Relaxed structures: ZnCuRh4O8

Biaxial strain was applied to ZnCuRh4O8 in the (111) plane. Positive strain is tensile. The atoms and the rest of the lattice relaxed, so that the only stress is the imposed one.

ZnCuRh4O8 (F-43m), -1.2% biaxial strain in the (111) plane, relaxed in PBE (Quantum ESPRESSO) (doubtful):
{"group": "R3m", "cell": {"a": 6.021, "c": 15.122}, "sites": [["Cu", "3a", 0, 0, 0.5018], ["O", "3a", 0, 0, 0.1151], ["O", "3a", 0, 0, 0.637], ["O", "9b", 0.0272, 0.5136, 0.6281], ["O", "9b", 0.1828, 0.3656, 0.4545], ["Rh", "3a", 0, 0, 0.8746], ["Rh", "9b", 0.0005, 0.5002, 0.3751], ["Zn", "3a", 0, 0, 0.2485]]}

ZnCuRh4O8 (F-43m), -2.4% biaxial strain in the (111) plane, relaxed in PBE (Quantum ESPRESSO) (doubtful):
{"group": "R3m", "cell": {"a": 5.947, "c": 15.327}, "sites": [["Cu", "3a", 0, 0, 0.496], ["O", "3a", 0, 0, 0.3636], ["O", "3a", 0, 0, 0.8845], ["O", "9b", 0.0312, 0.5156, 0.8785], ["O", "9b", 0.1802, 0.3605, 0.7056], ["Rh", "3a", 0, 0, 0.1256], ["Rh", "9b", 0.1669, 0.3338, 0.9582], ["Zn", "3a", 0, 0, 0.7531]]}

ZnCuRh4O8 (F-43m), -3.6% biaxial strain in the (111) plane, relaxed in PBE (Quantum ESPRESSO) (doubtful):
{"group": "R3m", "cell": {"a": 5.874, "c": 15.541}, "sites": [["Cu", "3a", 0, 0, 0.4936], ["O", "3a", 0, 0, 0.3645], ["O", "3a", 0, 0, 0.8842], ["O", "9b", 0.03, 0.515, 0.8782], ["O", "9b", 0.1802, 0.3604, 0.7059], ["Rh", "3a", 0, 0, 0.1258], ["Rh", "9b", 0.1671, 0.3341, 0.9582], ["Zn", "3a", 0, 0, 0.7548]]}

ZnCuRh4O8 (F-43m), -3.6% biaxial strain in the (111) plane, other dimensions held, relaxed in PBE (Quantum ESPRESSO) (doubtful):
{"group": "R3m", "cell": {"a": 5.874, "c": 14.926}, "sites": [["Cu", "3a", 0, 0, 0.4969], ["O", "3a", 0, 0, 0.3653], ["O", "3a", 0, 0, 0.8834], ["O", "9b", 0.0269, 0.5135, 0.878], ["O", "9b", 0.1785, 0.357, 0.7058], ["Rh", "3a", 0, 0, 0.1254], ["Rh", "9b", 0.167, 0.334, 0.9583], ["Zn", "3a", 0, 0, 0.7527]]}
